Relaxed structures: Hf2ScN

Biaxial strain was applied to Hf2ScN in the (10-10) plane. Positive strain is tensile. The atoms and the rest of the lattice relaxed, so that the only stress is the imposed one.

Hf2ScN (P63/mmc), relaxed in r2SCAN (VASP):
{"group": "P6_3/mmc", "cell": {"a": 3.222, "c": 15.657}, "sites": [["Hf", "4f", "1/3", "2/3", 0.5813], ["N", "2a", 0, 0, 0], ["Sc", "2c", "1/3", "2/3", 0.25]]}

Hf2ScN (P63/mmc), -3% biaxial strain in the (10-10) plane, relaxed in r2SCAN (VASP):
{"group": "Cmcm", "cell": {"a": 3.125, "b": 5.673, "c": 15.188}, "sites": [["Hf", "8f", 0, 0.3336, 0.0829], ["N", "4a", 0, 0, 0], ["Sc", "4c", 0, 0.3504, 0.75]]}

Hf2ScN (P63/mmc), -3% biaxial strain in the (10-10) plane, relaxed in PBEsol (VASP):
{"group": "Cmcm", "cell": {"a": 3.098, "b": 5.627, "c": 15.072}, "sites": [["Hf", "8f", 0, 0.3326, 0.0831], ["N", "4a", 0, 0, 0], ["Sc", "4c", 0, 0.3492, 0.75]]}

Hf2ScN (P63/mmc), -1.5% biaxial strain in the (10-10) plane, relaxed in r2SCAN (VASP):
{"group": "Cmcm", "cell": {"a": 3.174, "b": 5.627, "c": 15.422}, "sites": [["Hf", "8f", 0, 0.3335, 0.0821], ["N", "4a", 0, 0, 0], ["Sc", "4c", 0, 0.3424, 0.75]]}

Hf2ScN (P63/mmc), -1.5% biaxial strain in the (10-10) plane, relaxed in PBEsol (VASP):
{"group": "Cmcm", "cell": {"a": 3.146, "b": 5.579, "c": 15.305}, "sites": [["Hf", "8f", 0, 0.3331, 0.0822], ["N", "4a", 0, 0, 0], ["Sc", "4c", 0, 0.3414, 0.75]]}

Hf2ScN (P63/mmc), +1.5% biaxial strain in the (10-10) plane, relaxed in r2SCAN (VASP):
{"group": "Cmcm", "cell": {"a": 3.27, "b": 5.536, "c": 15.892}, "sites": [["Hf", "8f", 0, 0.333, 0.0805], ["N", "4a", 0, 0, 0], ["Sc", "4c", 0, 0.3233, 0.75]]}

Hf2ScN (P63/mmc), +1.5% biaxial strain in the (10-10) plane, relaxed in PBEsol (VASP):
{"group": "Cmcm", "cell": {"a": 3.242, "b": 5.488, "c": 15.771}, "sites": [["Hf", "8f", 0, 0.3334, 0.0805], ["N", "4a", 0, 0, 0], ["Sc", "4c", 0, 0.3244, 0.75]]}

Hf2ScN (P63/mmc), +3% biaxial strain in the (10-10) plane, relaxed in r2SCAN (VASP):
{"group": "Cmcm", "cell": {"a": 3.319, "b": 5.494, "c": 16.127}, "sites": [["Hf", "8f", 0, 0.3323, 0.0796], ["N", "4a", 0, 0, 0], ["Sc", "4c", 0, 0.3135, 0.75]]}

Hf2ScN (P63/mmc), +3% biaxial strain in the (10-10) plane, relaxed in PBEsol (VASP):
{"group": "Cmcm", "cell": {"a": 3.29, "b": 5.447, "c": 16.004}, "sites": [["Hf", "8f", 0, 0.3333, 0.0795], ["N", "4a", 0, 0, 0], ["Sc", "4c", 0, 0.3153, 0.75]]}

Hf2ScN (P63/mmc), +3% biaxial strain in the (10-10) plane, other dimensions held, relaxed in r2SCAN (VASP):
{"group": "Cmcm", "cell": {"a": 3.319, "b": 5.581, "c": 16.127}, "sites": [["Hf", "8f", 0, 0.3324, 0.0792], ["N", "4a", 0, 0, 0], ["Sc", "4c", 0, 0.3205, 0.75]]}

Hf2ScN (P63/mmc), +3% biaxial strain in the (10-10) plane, other dimensions held, relaxed in PBEsol (VASP):
{"group": "Cmcm", "cell": {"a": 3.29, "b": 5.532, "c": 16.004}, "sites": [["Hf", "8f", 0, 0.333, 0.0791], ["N", "4a", 0, 0, 0], ["Sc", "4c", 0, 0.3215, 0.75]]}
